Relaxed structures: ScP

In ScP, every Sc atom was replaced by Al, Ti or In. Each began in the structure of ScP, and the atoms and the lattice relaxed within its symmetry.

ScP (Fm-3m), relaxed in rev-vdW-DF2 (Quantum ESPRESSO):
{"group": "Fm-3m", "cell": {"a": 5.289}, "sites": [["P", "4b", 0, 0, 0.5], ["Sc", "4a", 0, 0, 0]]}

ScP (Fm-3m), relaxed in sX-LDA (VASP):
{"group": "Fm-3m", "cell": {"a": 5.27}, "sites": [["P", "4b", 0, 0, 0.5], ["Sc", "4a", 0, 0, 0]]}

ScP (Fm-3m), relaxed in HSE06 (VASP):
{"group": "Fm-3m", "cell": {"a": 5.31}, "sites": [["P", "4b", 0, 0, 0.5], ["Sc", "4a", 0, 0, 0]]}

ScP (Fm-3m), relaxed in BLYP (SIESTA):
{"group": "Fm-3m", "cell": {"a": 5.397}, "sites": [["P", "4b", 0, 0, 0.5], ["Sc", "4a", 0, 0, 0]]}

AlP (Fm-3m), relaxed in rev-vdW-DF2 (Quantum ESPRESSO):
{"group": "Fm-3m", "cell": {"a": 5.08}, "sites": [["Al", "4a", 0, 0, 0], ["P", "4b", 0, 0, 0.5]]}

AlP (Fm-3m), relaxed in rSCAN (VASP):
{"group": "Fm-3m", "cell": {"a": 5.034}, "sites": [["Al", "4a", 0, 0, 0], ["P", "4b", 0, 0, 0.5]]}

AlP (Fm-3m), relaxed in sX-LDA (VASP):
{"group": "Fm-3m", "cell": {"a": 5.002}, "sites": [["Al", "4a", 0, 0, 0], ["P", "4b", 0, 0, 0.5]]}

AlP (Fm-3m), relaxed in HSE06 (VASP):
{"group": "Fm-3m", "cell": {"a": 5.031}, "sites": [["Al", "4a", 0, 0, 0], ["P", "4b", 0, 0, 0.5]]}

AlP (Fm-3m), relaxed in BLYP (SIESTA):
{"group": "Fm-3m", "cell": {"a": 5.201}, "sites": [["Al", "4a", 0, 0, 0], ["P", "4b", 0, 0, 0.5]]}

TiP (Fm-3m), relaxed in r2SCAN (VASP):
{"group": "Fm-3m", "cell": {"a": 4.985}, "sites": [["P", "4b", 0, 0, 0.5], ["Ti", "4a", 0, 0, 0]]}

TiP (Fm-3m), relaxed in rev-vdW-DF2 (Quantum ESPRESSO):
{"group": "Fm-3m", "cell": {"a": 4.971}, "sites": [["P", "4b", 0, 0, 0.5], ["Ti", "4a", 0, 0, 0]]}

TiP (Fm-3m), relaxed in rSCAN (VASP):
{"group": "Fm-3m", "cell": {"a": 4.976}, "sites": [["P", "4b", 0, 0, 0.5], ["Ti", "4a", 0, 0, 0]]}

TiP (Fm-3m), relaxed in HSE06 (VASP):
{"group": "Fm-3m", "cell": {"a": 4.94}, "sites": [["P", "4b", 0, 0, 0.5], ["Ti", "4a", 0, 0, 0]]}

TiP (Fm-3m), relaxed in BLYP (SIESTA):
{"group": "Fm-3m", "cell": {"a": 5.083}, "sites": [["P", "4b", 0, 0, 0.5], ["Ti", "4a", 0, 0, 0]]}

InP (Fm-3m), relaxed in rev-vdW-DF2 (Quantum ESPRESSO):
{"group": "Fm-3m", "cell": {"a": 5.517}, "sites": [["In", "4a", 0, 0, 0], ["P", "4b", 0, 0, 0.5]]}

InP (Fm-3m), relaxed in rSCAN (VASP):
{"group": "Fm-3m", "cell": {"a": 5.489}, "sites": [["In", "4a", 0, 0, 0], ["P", "4b", 0, 0, 0.5]]}

InP (Fm-3m), relaxed in sX-LDA (VASP):
{"group": "Fm-3m", "cell": {"a": 5.451}, "sites": [["In", "4a", 0, 0, 0], ["P", "4b", 0, 0, 0.5]]}

InP (Fm-3m), relaxed in HSE06 (VASP):
{"group": "Fm-3m", "cell": {"a": 5.475}, "sites": [["In", "4a", 0, 0, 0], ["P", "4b", 0, 0, 0.5]]}

InP (Fm-3m), relaxed in BLYP (SIESTA):
{"group": "Fm-3m", "cell": {"a": 5.734}, "sites": [["In", "4a", 0, 0, 0], ["P", "4b", 0, 0, 0.5]]}

TiP (Fm-3m), held on the lattice of ScP, relaxed in r2SCAN (VASP):
{"group": "Fm-3m", "cell": {"a": 5.324}, "sites": [["P", "4b", 0, 0, 0.5], ["Ti", "4a", 0, 0, 0]]}

TiP (Fm-3m), held on the lattice of ScP, relaxed in PBEsol (GPAW):
{"group": "Fm-3m", "cell": {"a": 5.252}, "sites": [["P", "4b", 0, 0, 0.5], ["Ti", "4a", 0, 0, 0]]}

TiP (Fm-3m), held on the lattice of ScP, relaxed in rev-vdW-DF2 (Quantum ESPRESSO):
{"group": "Fm-3m", "cell": {"a": 5.29}, "sites": [["P", "4b", 0, 0, 0.5], ["Ti", "4a", 0, 0, 0]]}

TiP (Fm-3m), held on the lattice of ScP, relaxed in rSCAN (VASP):
{"group": "Fm-3m", "cell": {"a": 5.312}, "sites": [["P", "4b", 0, 0, 0.5], ["Ti", "4a", 0, 0, 0]]}

TiP (Fm-3m), held on the lattice of ScP, relaxed in HSE06 (VASP):
{"group": "Fm-3m", "cell": {"a": 5.31}, "sites": [["P", "4b", 0, 0, 0.5], ["Ti", "4a", 0, 0, 0]]}

TiP (Fm-3m), held on the lattice of ScP, relaxed in BLYP (SIESTA):
{"group": "Fm-3m", "cell": {"a": 5.397}, "sites": [["P", "4b", 0, 0, 0.5], ["Ti", "4a", 0, 0, 0]]}
